Relaxed structures: SrTiF5

In SrTiF5, one Ti atom in 4 was replaced by Zr or Pb. All runs used one cell of 28 atoms, in which the atoms and the lattice relaxed.

Zr substituting for Ti in SrTiF5 (C2/c), 1 in 4, spin-polarized, relaxed in r2SCAN:
{"group": "P-1", "cell": {"a": 6.816, "b": 7.255, "c": 8.697, "alpha": 112.38, "beta": 104.55, "gamma": 95.08}, "sites": [["F", "2i", 0.0473, 0.1756, 0.3931], ["F", "2i", 0.0603, 0.8446, 0.0369], ["F", "2i", 0.1242, 0.2441, 0.7446], ["F", "2i", 0.1896, 0.5103, 0.1327], ["F", "2i", 0.2182, 0.567, 0.501], ["F", "2i", 0.283, 0.9388, 0.4976], ["F", "2i", 0.3132, 0.9777, 0.8655], ["F", "2i", 0.3688, 0.2533, 0.2591], ["F", "2i", 0.4448, 0.3341, 0.6247], ["F", "2i", 0.4482, 0.6601, 0.9644], ["Sr", "2i", 0.1037, 0.6111, 0.764], ["Sr", "2i", 0.3996, 0.8835, 0.2411], ["Ti", "1b", 0, 0, 0.5], ["Ti", "2i", 0.245, 0.2415, 0.993], ["Zr", "1h", 0.5, 0.5, 0.5]]}

Zr substituting for Ti in SrTiF5 (C2/c), 1 in 4, spin-polarized, relaxed in PBEsol:
{"group": "P-1", "cell": {"a": 6.794, "b": 7.256, "c": 8.613, "alpha": 111.96, "beta": 104.78, "gamma": 94.71}, "sites": [["F", "2i", 0.0475, 0.172, 0.3887], ["F", "2i", 0.0562, 0.8418, 0.037], ["F", "2i", 0.1247, 0.2412, 0.7445], ["F", "2i", 0.1902, 0.5095, 0.1299], ["F", "2i", 0.2143, 0.5645, 0.5022], ["F", "2i", 0.2831, 0.9386, 0.4983], ["F", "2i", 0.3128, 0.9812, 0.8689], ["F", "2i", 0.367, 0.2562, 0.2553], ["F", "2i", 0.4478, 0.6625, 0.9655], ["F", "2i", 0.4479, 0.3293, 0.6232], ["Sr", "2i", 0.1007, 0.6137, 0.7647], ["Sr", "2i", 0.3991, 0.8877, 0.2415], ["Ti", "1b", 0, 0, 0.5], ["Ti", "2i", 0.2469, 0.2442, 0.9928], ["Zr", "1h", 0.5, 0.5, 0.5]]}

Pb substituting for Ti in SrTiF5 (C2/c), 1 in 4, spin-polarized, relaxed in r2SCAN:
{"group": "P-1", "cell": {"a": 6.954, "b": 7.314, "c": 8.77, "alpha": 112.32, "beta": 103.27, "gamma": 97.85}, "sites": [["F", "2i", 0.0061, 0.7012, 0.987], ["F", "2i", 0.0871, 0.6932, 0.3355], ["F", "2i", 0.1551, 0.0024, 0.7966], ["F", "2i", 0.1965, 0.3904, 0.4673], ["F", "2i", 0.2196, 0.0874, 0.132], ["F", "2i", 0.2907, 0.4161, 0.9048], ["F", "2i", 0.3504, 0.0974, 0.533], ["F", "2i", 0.3943, 0.4873, 0.2513], ["F", "2i", 0.4294, 0.7447, 0.6224], ["F", "2i", 0.4695, 0.7989, 0.9883], ["Pb", "1b", 0, 0, 0.5], ["Sr", "2i", 0.1433, 0.6265, 0.742], ["Sr", "2i", 0.3506, 0.8508, 0.2503], ["Ti", "1h", 0.5, 0.5, 0.5], ["Ti", "2i", 0.261, 0.246, 0.0153]]}

Pb substituting for Ti in SrTiF5 (C2/c), 1 in 4, spin-polarized, relaxed in PBEsol:
{"group": "P-1", "cell": {"a": 6.948, "b": 7.328, "c": 8.706, "alpha": 112.18, "beta": 103.32, "gamma": 97.89}, "sites": [["F", "2i", 0.0069, 0.7037, 0.986], ["F", "2i", 0.0849, 0.6924, 0.337], ["F", "2i", 0.1535, 0.0005, 0.7959], ["F", "2i", 0.2001, 0.3908, 0.4686], ["F", "2i", 0.2241, 0.0866, 0.1334], ["F", "2i", 0.2885, 0.4163, 0.9053], ["F", "2i", 0.3503, 0.0946, 0.5336], ["F", "2i", 0.3943, 0.4858, 0.2535], ["F", "2i", 0.4292, 0.7432, 0.62], ["F", "2i", 0.4681, 0.7972, 0.9903], ["Pb", "1b", 0, 0, 0.5], ["Sr", "2i", 0.1446, 0.6264, 0.7425], ["Sr", "2i", 0.3476, 0.8489, 0.2515], ["Ti", "1h", 0.5, 0.5, 0.5], ["Ti", "2i", 0.2614, 0.2447, 0.0153]]}
